Relaxed structures: Sr2ScAuO6

In Sr2ScAuO6, every Au atom was replaced by Cu or Ag. Each began in the structure of Sr2ScAuO6, and the atoms and the lattice relaxed within its symmetry.

Sr2ScAuO6 (Fm-3m), unstable to distortion according to a learned potential, relaxed in r2SCAN (VASP):
{"group": "Fm-3m", "cell": {"a": 8.05}, "sites": [["Au", "4a", 0, 0, 0], ["O", "24e", 0, 0, 0.2454], ["Sc", "4b", 0, 0, 0.5], ["Sr", "8c", 0.25, 0.25, 0.25]]}

Sr2ScAuO6 (Fm-3m), unstable to distortion according to a learned potential, relaxed in PBEsol (VASP):
{"group": "Fm-3m", "cell": {"a": 8.005}, "sites": [["Au", "4a", 0, 0, 0], ["O", "24e", 0, 0, 0.2455], ["Sc", "4b", 0, 0, 0.5], ["Sr", "8c", 0.25, 0.25, 0.25]]}

Sr2ScCuO6 (Fm-3m), relaxed in PBEsol (VASP):
{"group": "Fm-3m", "cell": {"a": 7.818}, "sites": [["Cu", "4a", 0, 0, 0], ["O", "24e", 0, 0, 0.2399], ["Sc", "4b", 0, 0, 0.5], ["Sr", "8c", 0.25, 0.25, 0.25]]}

Sr2ScAgO6 (Fm-3m), unstable to distortion according to a learned potential, relaxed in PBEsol (VASP):
{"group": "Fm-3m", "cell": {"a": 7.977}, "sites": [["Ag", "4a", 0, 0, 0], ["O", "24e", 0, 0, 0.2451], ["Sc", "4b", 0, 0, 0.5], ["Sr", "8c", 0.25, 0.25, 0.25]]}

Sr2ScCuO6 (Fm-3m), held on the lattice of Sr2ScAuO6, relaxed in r2SCAN (VASP):
{"group": "Fm-3m", "cell": {"a": 8.05}, "sites": [["Cu", "4a", 0, 0, 0], ["O", "24e", 0, 0, 0.2394], ["Sc", "4b", 0, 0, 0.5], ["Sr", "8c", 0.25, 0.25, 0.25]]}

Sr2ScCuO6 (Fm-3m), held on the lattice of Sr2ScAuO6, relaxed in PBEsol (VASP):
{"group": "Fm-3m", "cell": {"a": 8.005}, "sites": [["Cu", "4a", 0, 0, 0], ["O", "24e", 0, 0, 0.2404], ["Sc", "4b", 0, 0, 0.5], ["Sr", "8c", 0.25, 0.25, 0.25]]}
